Crystal record: Tm2Ni15Ga2 (R-3m)

The starting structure is that of Ce2Co15Ga2 (R-3m), with Ce replaced by Tm, and Co replaced by Ni.

VASP relaxed the atoms and the lattice in PBE, with PBE PAW potentials (Ni_pv, Ga_d, Tm_3), a 520 eV cutoff, Gaussian smearing of 0.1 eV and 4×4×4 k-points along the computed cell's own vectors. The spins are collinear and spin–orbit coupling is left out, so no moment has an orbital part. An atom's moment is the part within a sphere round it, so the atoms' moments needn't add up to the cell's.

Computing times, on virtual CPUs of a shared server
Method | k-points | Work | Runs | Total CPU time
PBE (VASP) | 4×4×4 | 1 cell of 19 atoms, relaxed | 2 | 46 min
A total includes any relaxation, mostly from another method's geometry, and further runs for band edges, spin states, other properties or references, whose cells and meshes can differ.

The 4f electrons of Tm are frozen in the core, as in Tm³⁺, so no computed moment includes theirs. By Hund's rules the free ion has 7 μB, from spin and orbit together, and a crystal's field can lower that. The PBE formation energy is against the pure elements, each relaxed by the same method, and has no fitted corrections. In a test on known compounds, such values lay typically 0.05 eV per atom from measured enthalpies, and over 0.18 in one case of ten. It doesn't show whether the crystal is stable against other compounds.

The crystal is trigonal (R-3m). Its 19-atom cell in JSON:
{"lattice_angstrom": [[4.1346, 2.3871, 4.0682], [-4.1346, 2.3871, 4.0682], [0.0, -4.7742, 4.0682]], "species": ["Ni", "Ni", "Ni", "Ni", "Ni", "Ni", "Ni", "Ni", "Ni", "Ni", "Ni", "Ni", "Ni", "Ni", "Ni", "Ga", "Ga", "Tm", "Tm"], "fractional": [[0.0, 0.0, 0.5], [0.0, 0.5, 0.0], [0.5, 0.0, 0.0], [0.3004, 0.6996, 0.0], [0.6996, 0.0, 0.3004], [0.0, 0.3004, 0.6996], [0.3004, 0.0, 0.6996], [0.0, 0.6996, 0.3004], [0.6996, 0.3004, 0.0], [0.3463, 0.3463, 0.8456], [0.3463, 0.8456, 0.3463], [0.8456, 0.3463, 0.3463], [0.6537, 0.6537, 0.1544], [0.6537, 0.1544, 0.6537], [0.1544, 0.6537, 0.6537], [0.8963, 0.8963, 0.8963], [0.1037, 0.1037, 0.1037], [0.6508, 0.6508, 0.6508], [0.3492, 0.3492, 0.3492]]}

Spin moments in μB, without the 4f electrons of Tm, in the same order of atoms:
PBE: 0.26 0.26 0.26 0.25 0.25 0.25 0.25 0.25 0.25 0.27 0.27 0.27 0.27 0.27 0.27 −0.01 −0.01 −0.05 −0.05

Property | Method and value
Net spin moment of the 19-atom cell, without the 4f electrons of Tm | PBE gives 3.55 μB
Formation energy | PBE gives −0.274 eV/atom
Volume | PBE gives 12.68 Å³ per atom

In PBE the state given has parallel spins, and no gap or one of under 0.1 eV. Its spins started with sizes of 1.5 μB on Ni. The crystal was relaxed from a start with parallel spins. No other order was tried, so the true one is left open. The relaxation kept the symmetry of the atoms and their starting spins. Any distortions of under 0.02 Å were then averaged out.